Relaxed structures: Y4Au3Zn

One point defect at a time was put into Y4Au3Zn: Au vacancy (site 2 of 3); Zn interstitial. The perfect cell has 32 atoms. Its lattice was held, and the atoms relaxed.

A neutral Au vacancy (site 2 of 3) in Y4Au3Zn (Pmm2), 32-atom cell, relaxed in r2SCAN:
{"group": "Fmm2", "cell": {"a": 9.205, "b": 14.917, "c": 22.091}, "sites": [["Au", "4a", 0, 0, 0.9728], ["Au", "8b", 0.25, 0.25, 0.3855], ["Au", "8c", 0, 0.2488, 0.4742], ["Au", "8d", 0.2456, 0, 0.3893], ["Au", "16e", 0.2492, 0.1233, 0.64], ["Y", "4a", 0, 0, 0.1076], ["Y", "4a", 0, 0, 0.6103], ["Y", "8b", 0.25, 0.25, 0.2484], ["Y", "8c", 0, 0.1247, 0.3613], ["Y", "8c", 0, 0.1276, 0.8613], ["Y", "8c", 0, 0.249, 0.6098], ["Y", "8d", 0.2467, 0, 0.2508], ["Y", "16e", 0.2479, 0.1272, 0.9984], ["Zn", "8c", 0, 0.1208, 0.7205], ["Zn", "8c", 0, 0.1236, 0.2192]]}

A neutral Au vacancy (site 2 of 3) in Y4Au3Zn (Pmm2), 32-atom cell, relaxed in PBEsol:
{"group": "Fmm2", "cell": {"a": 9.156, "b": 14.696, "c": 21.825}, "sites": [["Au", "4a", 0, 0, 0.9723], ["Au", "8b", 0.25, 0.25, 0.3862], ["Au", "8c", 0, 0.2499, 0.9736], ["Au", "8d", 0.2457, 0, 0.3897], ["Au", "16e", 0.249, 0.1231, 0.6404], ["Y", "4a", 0, 0, 0.1072], ["Y", "4a", 0, 0, 0.609], ["Y", "8b", 0.25, 0.25, 0.2489], ["Y", "8c", 0, 0.1245, 0.3611], ["Y", "8c", 0, 0.1269, 0.8605], ["Y", "8c", 0, 0.2495, 0.6096], ["Y", "8d", 0.2469, 0, 0.2514], ["Y", "16e", 0.2495, 0.1268, 0.9988], ["Zn", "8c", 0, 0.1207, 0.7197], ["Zn", "8c", 0, 0.1236, 0.2192]]}

A neutral Zn interstitial in Y4Au3Zn (Pmm2), 32-atom cell, relaxed in r2SCAN (doubtful: the result may have an error that comes from the set-up or the analysis):
{"group": "Fmm2", "cell": {"a": 9.205, "b": 14.917, "c": 22.091}, "sites": [["Au", "4a", 0, 0, 0.4713], ["Au", "4a", 0, 0, 0.9727], ["Au", "8b", 0.25, 0.25, 0.3861], ["Au", "8c", 0, 0.2477, 0.4735], ["Au", "8d", 0.2466, 0, 0.8807], ["Au", "16e", 0.2489, 0.1267, 0.138], ["Y", "4a", 0, 0, 0.1061], ["Y", "4a", 0, 0, 0.6097], ["Y", "8b", 0.25, 0.25, 0.2495], ["Y", "8c", 0, 0.1253, 0.3603], ["Y", "8c", 0, 0.132, 0.8666], ["Y", "8c", 0, 0.2495, 0.606], ["Y", "8d", 0.2167, 0, 0.242], ["Y", "16e", 0.2491, 0.1244, 0.4981], ["Zn", "4a", 0, 0, 0.7791], ["Zn", "8c", 0, 0.1338, 0.7147], ["Zn", "8c", 0, 0.1386, 0.2161]]}

A neutral Zn interstitial in Y4Au3Zn (Pmm2), 32-atom cell, relaxed in PBEsol (doubtful: the result may have an error that comes from the set-up or the analysis):
{"group": "Fmm2", "cell": {"a": 9.156, "b": 14.696, "c": 21.825}, "sites": [["Au", "4a", 0, 0, 0.4717], ["Au", "4a", 0, 0, 0.9724], ["Au", "8b", 0.25, 0.25, 0.3871], ["Au", "8c", 0, 0.2479, 0.4721], ["Au", "8d", 0.2477, 0, 0.8824], ["Au", "16e", 0.2485, 0.1275, 0.1385], ["Y", "4a", 0, 0, 0.1065], ["Y", "4a", 0, 0, 0.6113], ["Y", "8b", 0.25, 0.25, 0.2508], ["Y", "8c", 0, 0.1253, 0.3598], ["Y", "8c", 0, 0.1306, 0.8649], ["Y", "8c", 0, 0.2496, 0.6043], ["Y", "8d", 0.2124, 0, 0.2431], ["Y", "16e", 0.2495, 0.124, 0.4986], ["Zn", "4a", 0, 0, 0.7744], ["Zn", "8c", 0, 0.139, 0.7144], ["Zn", "8c", 0, 0.1421, 0.2158]]}
